Relaxed structures: YPtSb

Films of YPtSb with (110) faces were cut to different thicknesses. Each has the bulk's composition, and bare surfaces. The in-plane lattice was held at the bulk's, and all atoms relaxed.

YPtSb (F-43m), relaxed in r2SCAN+rVV10 (our DFT code):
{"group": "F-43m", "cell": {"a": 6.56}, "sites": [["Pt", "4c", 0.25, 0.25, 0.25], ["Sb", "4a", 0, 0, 0], ["Y", "4b", 0, 0, 0.5]]}

The (110) surface of YPtSb (F-43m), 4.6 Å film, relaxed in r2SCAN (our DFT code):
6
Lattice="6.5851 0 0 0 4.6564 0 0 0 15.3069" pbc="T T F"
Sb 3.315 2.328 6.415
Y 0.003 2.328 6.56
Pt 4.913 0 6.68
Pt 1.62 2.328 8.627
Y 3.296 0 8.747
Sb 0.023 0 8.892

The (110) surface of YPtSb (F-43m), 4.6 Å film, relaxed in PBEsol (VASP):
6
Lattice="6.5287 0 0 0 4.6165 0 0 0 15.3069" pbc="T T F"
Sb 3.294 2.308 6.438
Y 0.008 2.308 6.548
Pt 4.859 0 6.677
Pt 1.595 2.308 8.629
Y 3.273 0 8.759
Sb 0.029 0 8.869

The (110) surface of YPtSb (F-43m), 4.6 Å film, relaxed in PBE (our DFT code):
6
Lattice="6.6188 0 0 0 4.6802 0 0 0 15.3069" pbc="T T F"
Sb 3.33 2.34 6.403
Y 0.004 2.34 6.567
Pt 4.939 0 6.66
Pt 1.63 2.34 8.647
Y 3.314 0 8.74
Sb 0.021 0 8.904

The (110) surface of YPtSb (F-43m), 4.6 Å film, relaxed in r2SCAN+rVV10 (our DFT code):
6
Lattice="6.5597 0 0 0 4.6384 0 0 0 15.3069" pbc="T T F"
Sb 3.303 2.319 6.419
Y 0.01 2.319 6.549
Pt 4.887 0 6.677
Pt 1.607 2.319 8.63
Y 3.29 0 8.758
Sb 0.023 0 8.888

The (110) surface of YPtSb (F-43m), 6.9 Å film, relaxed in PBE (our DFT code):
9
Lattice="6.6188 0 0 0 4.6802 0 0 0 17.6139" pbc="T T F"
Sb 3.309 2.34 6.315
Y 0.005 2.34 6.477
Pt 4.985 0 6.675
Sb 0.058 0 8.807
Y 3.295 0 8.807
Pt 1.56 2.34 8.807
Pt 4.985 0 10.939
Y 0.005 2.34 11.137
Sb 3.309 2.34 11.299

The (110) surface of YPtSb (F-43m), 6.9 Å film, relaxed in r2SCAN+rVV10 (our DFT code):
9
Lattice="6.5597 0 0 0 4.6384 0 0 0 17.6139" pbc="T T F"
Sb 3.28 2.319 6.344
Y 0.013 2.319 6.475
Pt 4.946 0 6.709
Sb 0.057 0 8.807
Y 3.256 0 8.807
Pt 1.529 2.319 8.807
Pt 4.946 0 10.905
Y 0.013 2.319 11.139
Sb 3.28 2.319 11.27

The (110) surface of YPtSb (F-43m), 9.2 Å film, relaxed in PBE (our DFT code):
12
Lattice="6.6188 0 0 0 4.6802 0 0 0 19.9208" pbc="T T F"
Sb 3.301 2.34 6.317
Y 0.017 2.34 6.478
Pt 4.98 0 6.646
Sb 0.029 0 8.788
Y 3.303 0 8.762
Pt 1.607 2.34 8.789
Pt 4.916 0 11.132
Sb 3.339 2.34 11.133
Y 6.613 2.34 11.159
Pt 1.671 2.34 13.275
Y 3.327 0 13.443
Sb 6.61 0 13.603

The (110) surface of YPtSb (F-43m), 9.2 Å film, relaxed in r2SCAN+rVV10 (our DFT code):
12
Lattice="6.5597 0 0 0 4.6384 0 0 0 19.9208" pbc="T T F"
Sb 3.275 2.319 6.352
Y 0.027 2.319 6.487
Pt 4.942 0 6.685
Sb 0.027 0 8.798
Y 3.267 0 8.772
Pt 1.582 2.319 8.809
Pt 4.862 0 11.112
Sb 3.307 2.319 11.122
Y 6.547 2.319 11.149
Pt 1.662 2.319 13.236
Y 3.307 0 13.434
Sb 6.555 0 13.569

The (110) surface of YPtSb (F-43m), 11.5 Å film, relaxed in PBE (our DFT code):
15
Lattice="6.6188 0 0 0 4.6802 0 0 0 22.2278" pbc="T T F"
Sb 3.295 2.34 6.291
Y 0.008 2.34 6.456
Pt 4.98 0 6.633
Sb 0.042 0 8.767
Y 3.316 0 8.753
Pt 1.603 2.34 8.769
Pt 4.977 0 11.114
Sb 3.3 2.34 11.114
Y 6.603 2.34 11.114
Sb 0.042 0 13.461
Y 3.316 0 13.474
Pt 1.603 2.34 13.459
Pt 4.98 0 15.595
Y 0.008 2.34 15.772
Sb 3.295 2.34 15.937

The (110) surface of YPtSb (F-43m), 11.5 Å film, relaxed in r2SCAN+rVV10 (our DFT code):
15
Lattice="6.5597 0 0 0 4.6384 0 0 0 22.2278" pbc="T T F"
Sb 3.27 2.319 6.339
Y 0.019 2.319 6.476
Pt 4.942 0 6.684
Sb 0.041 0 8.787
Y 3.282 0 8.775
Pt 1.58 2.319 8.797
Pt 4.927 0 11.114
Sb 3.265 2.319 11.114
Y 6.538 2.319 11.114
Sb 0.041 0 13.441
Pt 1.58 2.319 13.43
Y 3.282 0 13.453
Pt 4.942 0 15.544
Y 0.019 2.319 15.752
Sb 3.27 2.319 15.889
